Relaxed structures: MnAl

In MnAl, one Al atom in 16 was replaced by V, Cr or Pd. All runs used one cell of 32 atoms, in which the atoms and the lattice relaxed.

V substituting for Al in MnAl (P4/mmm), 1 in 16, spin-polarized, relaxed in r2SCAN (doubtful):
{"group": "I4/mmm", "cell": {"a": 7.734, "c": 14.328}, "sites": [["Al", "2a", 0, 0, 0], ["Al", "4c", 0, 0.5, 0], ["Al", "4d", 0, 0.5, 0.25], ["Al", "4e", 0, 0, 0.2517], ["Al", "8f", 0.25, 0.25, 0.25], ["Al", "8h", 0.2491, 0.2491, 0], ["Mn", "16n", 0, 0.2493, 0.1254], ["Mn", "16n", 0, 0.2506, 0.3765], ["V", "2b", 0, 0, 0.5]]}

V substituting for Al in MnAl (P4/mmm), 1 in 16, spin-polarized, relaxed in PBEsol (doubtful):
{"group": "I4/mmm", "cell": {"a": 7.758, "c": 13.475}, "sites": [["Al", "2a", 0, 0, 0], ["Al", "4c", 0, 0.5, 0], ["Al", "4d", 0, 0.5, 0.25], ["Al", "4e", 0, 0, 0.2512], ["Al", "8f", 0.25, 0.25, 0.25], ["Al", "8h", 0.2497, 0.2497, 0.5], ["Mn", "16n", 0, 0.2488, 0.3768], ["Mn", "16n", 0, 0.2498, 0.1249], ["V", "2b", 0, 0, 0.5]]}

V substituting for Al in MnAl (P4/mmm), 1 in 16, spin-polarized, relaxed in r2SCAN+rVV10 (doubtful):
{"group": "I4/mmm", "cell": {"a": 7.72, "c": 14.274}, "sites": [["Al", "2a", 0, 0, 0], ["Al", "4c", 0, 0.5, 0], ["Al", "4d", 0, 0.5, 0.25], ["Al", "4e", 0, 0, 0.2517], ["Al", "8f", 0.25, 0.25, 0.25], ["Al", "8h", 0.2492, 0.2492, 0], ["Mn", "16n", 0, 0.2494, 0.1253], ["Mn", "16n", 0, 0.2504, 0.3765], ["V", "2b", 0, 0, 0.5]]}

Cr substituting for Al in MnAl (P4/mmm), 1 in 16, spin-polarized, relaxed in r2SCAN (doubtful):
{"group": "I4/mmm", "cell": {"a": 7.715, "c": 14.426}, "sites": [["Al", "2a", 0, 0, 0], ["Al", "4c", 0, 0.5, 0], ["Al", "4d", 0, 0.5, 0.25], ["Al", "4e", 0, 0, 0.2502], ["Al", "8f", 0.25, 0.25, 0.25], ["Al", "8h", 0.2493, 0.2493, 0.5], ["Cr", "2b", 0, 0, 0.5], ["Mn", "16n", 0, 0.2507, 0.3749], ["Mn", "16n", 0, 0.2509, 0.1245]]}

Cr substituting for Al in MnAl (P4/mmm), 1 in 16, spin-polarized, relaxed in PBEsol (doubtful):
{"group": "I4/mmm", "cell": {"a": 7.725, "c": 13.549}, "sites": [["Al", "2a", 0, 0, 0], ["Al", "4c", 0, 0.5, 0], ["Al", "4d", 0, 0.5, 0.25], ["Al", "4e", 0, 0, 0.2486], ["Al", "8f", 0.25, 0.25, 0.25], ["Al", "8h", 0.2487, 0.2487, 0.5], ["Cr", "2b", 0, 0, 0.5], ["Mn", "16n", 0, 0.2465, 0.3764], ["Mn", "16n", 0, 0.2514, 0.1241]]}

Cr substituting for Al in MnAl (P4/mmm), 1 in 16, spin-polarized, relaxed in r2SCAN+rVV10 (doubtful):
{"group": "I4/mmm", "cell": {"a": 7.699, "c": 14.377}, "sites": [["Al", "2a", 0, 0, 0], ["Al", "4c", 0, 0.5, 0], ["Al", "4d", 0, 0.5, 0.25], ["Al", "4e", 0, 0, 0.2501], ["Al", "8f", 0.25, 0.25, 0.25], ["Al", "8h", 0.2493, 0.2493, 0.5], ["Cr", "2b", 0, 0, 0.5], ["Mn", "16n", 0, 0.2505, 0.375], ["Mn", "16n", 0, 0.2509, 0.1245]]}

Pd substituting for Al in MnAl (P4/mmm), 1 in 16, spin-polarized, relaxed in r2SCAN:
{"group": "I4/mmm", "cell": {"a": 7.69, "c": 14.689}, "sites": [["Al", "2a", 0, 0, 0], ["Al", "4c", 0, 0.5, 0], ["Al", "4d", 0, 0.5, 0.25], ["Al", "4e", 0, 0, 0.2482], ["Al", "8f", 0.25, 0.25, 0.25], ["Al", "8h", 0.2442, 0.2442, 0.5], ["Mn", "16n", 0, 0.2508, 0.1233], ["Mn", "16n", 0, 0.2522, 0.3717], ["Pd", "2b", 0, 0, 0.5]]}

Pd substituting for Al in MnAl (P4/mmm), 1 in 16, spin-polarized, relaxed in PBEsol:
{"group": "I4/mmm", "cell": {"a": 7.674, "c": 13.956}, "sites": [["Al", "2a", 0, 0, 0], ["Al", "4c", 0, 0.5, 0], ["Al", "4d", 0, 0.5, 0.25], ["Al", "4e", 0, 0, 0.2476], ["Al", "8f", 0.25, 0.25, 0.25], ["Al", "8h", 0.2444, 0.2444, 0.5], ["Mn", "16n", 0, 0.2512, 0.3712], ["Mn", "16n", 0, 0.2515, 0.1242], ["Pd", "2b", 0, 0, 0.5]]}

Pd substituting for Al in MnAl (P4/mmm), 1 in 16, spin-polarized, relaxed in r2SCAN+rVV10:
{"group": "I4/mmm", "cell": {"a": 7.674, "c": 14.63}, "sites": [["Al", "2a", 0, 0, 0], ["Al", "4c", 0, 0.5, 0], ["Al", "4d", 0, 0.5, 0.25], ["Al", "4e", 0, 0, 0.2481], ["Al", "8f", 0.25, 0.25, 0.25], ["Al", "8h", 0.2443, 0.2443, 0.5], ["Mn", "16n", 0, 0.2508, 0.1233], ["Mn", "16n", 0, 0.252, 0.3717], ["Pd", "2b", 0, 0, 0.5]]}

Pd substituting for Al in MnAl (P4/mmm), 1 in 16, spin-polarized, relaxed in HSE06 (doubtful):
{"group": "I4/mmm", "cell": {"a": 7.987, "c": 15.558}, "sites": [["Al", "2a", 0, 0, 0], ["Al", "4c", 0, 0.5, 0], ["Al", "4d", 0, 0.5, 0.25], ["Al", "4e", 0, 0, 0.2489], ["Al", "8f", 0.25, 0.25, 0.25], ["Al", "8h", 0.2427, 0.2427, 0.5], ["Mn", "16n", 0, 0.2497, 0.1235], ["Mn", "16n", 0, 0.2503, 0.3739], ["Pd", "2b", 0, 0, 0.5]]}
